Relaxed structures: HgTe

A uniaxial stress strained HgTe along [111]. Positive strain is tensile. The atoms and the rest of the lattice relaxed, so that the only stress is the imposed one.

HgTe (F-43m), relaxed in PBEsol+D3 (GPAW):
{"group": "F-43m", "cell": {"a": 6.44}, "sites": [["Hg", "4a", 0, 0, 0], ["Te", "4d", 0.25, 0.25, 0.75]]}

HgTe (F-43m), relaxed in HSEsol (VASP):
{"group": "F-43m", "cell": {"a": 6.483}, "sites": [["Hg", "4a", 0, 0, 0], ["Te", "4d", 0.25, 0.25, 0.75]]}

HgTe (F-43m), relaxed in rev-vdW-DF2 (CP2K):
{"group": "F-43m", "cell": {"a": 6.669}, "sites": [["Hg", "4a", 0, 0, 0], ["Te", "4d", 0.25, 0.25, 0.75]]}

HgTe (F-43m), -1% uniaxial strain along [111], relaxed in r2SCAN (our DFT code):
{"group": "R3m", "cell": {"a": 4.662, "c": 11.272}, "sites": [["Hg", "3a", 0, 0, 0.001], ["Te", "3a", 0, 0, 0.749]]}

HgTe (F-43m), -1% uniaxial strain along [111], relaxed in PBEsol (our DFT code):
{"group": "R3m", "cell": {"a": 4.617, "c": 11.163}, "sites": [["Hg", "3a", 0, 0, 0.001], ["Te", "3a", 0, 0, 0.749]]}

HgTe (F-43m), -1% uniaxial strain along [111], relaxed in SG4 (VASP):
{"group": "R3m", "cell": {"a": 4.62, "c": 11.171}, "sites": [["Hg", "3a", 0, 0, 0.001], ["Te", "3a", 0, 0, 0.749]]}

HgTe (F-43m), -1% uniaxial strain along [111], relaxed in r2SCAN+rVV10 (our DFT code):
{"group": "R3m", "cell": {"a": 4.629, "c": 11.192}, "sites": [["Hg", "3a", 0, 0, 0.001], ["Te", "3a", 0, 0, 0.749]]}

HgTe (F-43m), -1% uniaxial strain along [111], relaxed in HSEsol (VASP):
{"group": "R3m", "cell": {"a": 4.599, "c": 11.118}, "sites": [["Hg", "3a", 0, 0, 0.0009], ["Te", "3a", 0, 0, 0.7491]]}

HgTe (F-43m), -1% uniaxial strain along [111], relaxed in HSE06 (VASP):
{"group": "R3m", "cell": {"a": 4.659, "c": 11.263}, "sites": [["Hg", "3a", 0, 0, 0.0008], ["Te", "3a", 0, 0, 0.7492]]}

HgTe (F-43m), -1% uniaxial strain along [111], relaxed in rev-vdW-DF2 (CP2K):
{"group": "R3m", "cell": {"a": 4.73, "c": 11.436}, "sites": [["Hg", "3a", 0, 0, 0.001], ["Te", "3a", 0, 0, 0.749]]}

HgTe (F-43m), +1% uniaxial strain along [111], relaxed in SG4 (VASP):
{"group": "R3m", "cell": {"a": 4.593, "c": 11.397}, "sites": [["Hg", "3a", 0, 0, 0.9991], ["Te", "3a", 0, 0, 0.7509]]}

HgTe (F-43m), +1% uniaxial strain along [111], relaxed in r2SCAN+rVV10 (our DFT code):
{"group": "R3m", "cell": {"a": 4.601, "c": 11.418}, "sites": [["Hg", "3a", 0, 0, 0.001], ["Te", "3a", 0, 0, 0.249]]}

HgTe (F-43m), +1% uniaxial strain along [111], relaxed in HSEsol (VASP):
{"group": "R3m", "cell": {"a": 4.571, "c": 11.342}, "sites": [["Hg", "3a", 0, 0, 0.0009], ["Te", "3a", 0, 0, 0.2491]]}

HgTe (F-43m), +1% uniaxial strain along [111], relaxed in HSE06 (VASP):
{"group": "R3m", "cell": {"a": 4.633, "c": 11.491}, "sites": [["Hg", "3a", 0, 0, 0.9992], ["Te", "3a", 0, 0, 0.7508]]}

HgTe (F-43m), +1% uniaxial strain along [111], relaxed in rev-vdW-DF2 (CP2K):
{"group": "R3m", "cell": {"a": 4.701, "c": 11.667}, "sites": [["Hg", "3a", 0, 0, 0.9991], ["Te", "3a", 0, 0, 0.7509]]}

HgTe (F-43m), +2% uniaxial strain along [111], relaxed in SG4 (VASP):
{"group": "R3m", "cell": {"a": 4.58, "c": 11.51}, "sites": [["Hg", "3a", 0, 0, 0.0018], ["Te", "3a", 0, 0, 0.2482]]}

HgTe (F-43m), +2% uniaxial strain along [111], relaxed in PBEsol+D3 (GPAW):
{"group": "R3m", "cell": {"a": 4.525, "c": 11.377}, "sites": [["Hg", "3a", 0, 0, 0.002], ["Te", "3a", 0, 0, 0.248]]}

HgTe (F-43m), +2% uniaxial strain along [111], relaxed in r2SCAN+rVV10 (our DFT code):
{"group": "R3m", "cell": {"a": 4.587, "c": 11.531}, "sites": [["Hg", "3a", 0, 0, 0.9981], ["Te", "3a", 0, 0, 0.7519]]}

HgTe (F-43m), +2% uniaxial strain along [111], relaxed in HSEsol (VASP):
{"group": "R3m", "cell": {"a": 4.559, "c": 11.454}, "sites": [["Hg", "3a", 0, 0, 0.9982], ["Te", "3a", 0, 0, 0.7518]]}

HgTe (F-43m), +2% uniaxial strain along [111], relaxed in HSE06 (VASP):
{"group": "R3m", "cell": {"a": 4.621, "c": 11.605}, "sites": [["Hg", "3a", 0, 0, 0.0016], ["Te", "3a", 0, 0, 0.2484]]}

HgTe (F-43m), +2% uniaxial strain along [111], relaxed in rev-vdW-DF2 (CP2K):
{"group": "R3m", "cell": {"a": 4.688, "c": 11.782}, "sites": [["Hg", "3a", 0, 0, 0.9982], ["Te", "3a", 0, 0, 0.7518]]}

HgTe (F-43m), +2% uniaxial strain along [111], other dimensions held, relaxed in r2SCAN (our DFT code):
{"group": "R3m", "cell": {"a": 4.648, "c": 11.614}, "sites": [["Hg", "3a", 0, 0, 0.0013], ["Te", "3a", 0, 0, 0.2487]]}

HgTe (F-43m), +2% uniaxial strain along [111], other dimensions held, relaxed in PBEsol (our DFT code):
{"group": "R3m", "cell": {"a": 4.603, "c": 11.501}, "sites": [["Hg", "3a", 0, 0, 0.9987], ["Te", "3a", 0, 0, 0.7513]]}

HgTe (F-43m), +2% uniaxial strain along [111], other dimensions held, relaxed in SG4 (VASP):
{"group": "R3m", "cell": {"a": 4.607, "c": 11.51}, "sites": [["Hg", "3a", 0, 0, 0.9987], ["Te", "3a", 0, 0, 0.7513]]}

HgTe (F-43m), +2% uniaxial strain along [111], other dimensions held, relaxed in r2SCAN+rVV10 (our DFT code):
{"group": "R3m", "cell": {"a": 4.615, "c": 11.531}, "sites": [["Hg", "3a", 0, 0, 0.0014], ["Te", "3a", 0, 0, 0.2486]]}

HgTe (F-43m), +2% uniaxial strain along [111], other dimensions held, relaxed in HSEsol (VASP):
{"group": "R3m", "cell": {"a": 4.585, "c": 11.454}, "sites": [["Hg", "3a", 0, 0, 0.9987], ["Te", "3a", 0, 0, 0.7513]]}

HgTe (F-43m), +2% uniaxial strain along [111], other dimensions held, relaxed in rev-vdW-DF2 (CP2K):
{"group": "R3m", "cell": {"a": 4.716, "c": 11.782}, "sites": [["Hg", "3a", 0, 0, 0.9987], ["Te", "3a", 0, 0, 0.7513]]}
